BaPbRuSnO6 (I-4)

BaPbRuSnO6 was derived from Sr2RuSnO6 (I4/m; itself made from SrRuO3 by substitution) by replacing Sr by Pb, then replacing 50% of the Pb by Ba in an ordered pattern.

Method
Structure relaxed by PBE in the program VASP. Also run on that structure: r2SCAN+rVV10 (VASP). Relaxed separately: the machine-learned potential MACE-MPA-0.

Computing times, on virtual CPUs of a shared server
Method | k-points | One run
PBE (VASP) | 8×8×8 | 2.9 min on 6 CPUs
r2SCAN+rVV10 (VASP) | 8×8×8 | 5.4 min on 12 CPUs
MACE-MPA-0 | n/a | under 1 s on 1 CPU
One run is the wall time to compute the 10-atom cell from scratch, at fixed geometry with those k-points, plus any analysis of its bands, orbitals and charges, which differs between methods.

The density of states is a broadened average over interpolated bands, and can be 20% or more from the value at the Fermi level itself. PBE often misses the gap of magnetic compounds like this one. The spins were started parallel, and another order may lie lower. The k-mesh alone can make changes of about 3% in the density of states, so its trend here is hardly resolved.

Properties
Formation energy (eV/atom): PBE gives −1.517, MACE-MPA-0 gives −1.661
Spin moment per atom (μB): PBE gives 0.20, r2SCAN+rVV10 gives 0.20
Volume per atom (Å³): PBE gives 13.78, MACE-MPA-0 gives 13.79
Density of states within 0.4 eV of E_F (states/eV per atom): PBE gives 0.36, r2SCAN+rVV10 gives 0.22

It has no band gap in PBE, and the states at the Fermi level are mainly Ru d and O p.

Stability
At 0 K, MACE-MPA-0 finds it unstable, with imaginary vibration at the zone centre (down to 81i cm⁻¹).

Structure
The crystal is tetragonal (I-4). Its primitive cell in extended XYZ format, in Å:
10
Lattice="0 4.1396 -4.0802 0 4.1396 4.0802 4.0802 -4.1396 0" pbc="T T T"
O 0.337 4.051 2.067
O 2.067 4.228 -0.337
O 2.014 0.088 0.337
O 3.743 -0.088 -2.067
O 0 2.007 0
O 0 6.272 0
Ba 2.04 2.07 -2.04
Pb 2.04 2.07 2.04
Ru 0 0 0
Sn 0 4.14 0